Magnetic moments of Rb2NaCrF6 (Fm-3m)

The starting structure is Materials Project mp-560936.

VASP relaxed the atoms and the lattice in PBE+U, with PBE PAW potentials (F, Na_pv, Cr_pv, Rb_sv), a 520 eV cutoff, Gaussian smearing of 0.05 eV, U = 3.7 eV on Cr d and 5×5×5 k-points along the computed cell's own vectors. r2SCAN was run once at that geometry, with no U, from the same starting spins. Its potential for Cr has the 3p shell in the core. The spins are collinear and spin–orbit coupling is left out, so no moment has an orbital part. An atom's moment is the part within a sphere round it, so the atoms' moments needn't add up to the cell's. In a test, such moments on V to Ni lay typically 0.2 to 0.4 μB from measured ordered moments. In a test, a search of spin orders like the one below ended with antiparallel spins for three in four known antiferromagnets, and with parallel ones for seven in eight ferromagnets.

Computing times, on virtual CPUs of a shared server
Method | k-points | Work | Runs | Total CPU time
PBE+U (VASP) | 5×5×5 | 1 cell of 10 atoms, relaxed | 6 | 2.2 h
r2SCAN (VASP) | 5×5×5 | 1 cell of 10 atoms, fixed geometry | 1 | 9.2 min
A total includes any relaxation, mostly from another method's geometry, and further runs for band edges, spin states, other properties or references, whose cells and meshes can differ.

The PBE+U formation energy is against the pure elements, each relaxed by the same method but with no U on Cr. It includes the fitted corrections of Wang et al. (2021) that the Materials Project uses: −0.462 eV for each F and −1.999 eV for each Cr. In a test on known compounds, such values lay typically 0.05 eV per atom from measured enthalpies, and over 0.18 in one case of ten. It doesn't show whether the crystal is stable against other compounds.

Property | Method and value
Net spin moment of the 10-atom cell | PBE+U gives 3.00 μB, r2SCAN gives 3.00 μB
Formation energy | PBE+U gives −3.133 eV/atom
Volume | PBE+U gives 15.86 Å³ per atom

In PBE+U the state given has parallel spins, and a gap at the computed k-points. Its spins started with sizes of 4 μB on Cr. The crystal was first relaxed from a start with parallel spins, and two other patterns of signs were then tried at that geometry. The first state is the one given. The nearest other had antiparallel spins that cancel, and lay within 1 meV per atom of Cr of it, above or below. So small a difference leaves the true order open. The relaxation kept the symmetry of the atoms and their starting spins. Any distortions of under 0.02 Å were then averaged out.

The crystal is cubic, Fm-3m (No. 225), with a = 8.592 Å. These and the sites are of the conventional cell, and the computed one has 10 atoms.

Element | Site | Position | Spin moment in PBE+U (μB) | Spin moment in r2SCAN (μB)
F | 24e | 0, 0, 0.2281 | 0.00 | 0.01
Na | 4b | 0, 0, 1/2 | 0.00 | 0.00
Cr | 4a | 0, 0, 0 | 2.91 | 2.86
Rb | 8c | 1/4, 1/4, 1/4 | 0.00 | 0.00

The measured lattice constant a is 8.418 Å (Siebert and Hoppe, 1972), while PBE+U gives 8.592 Å.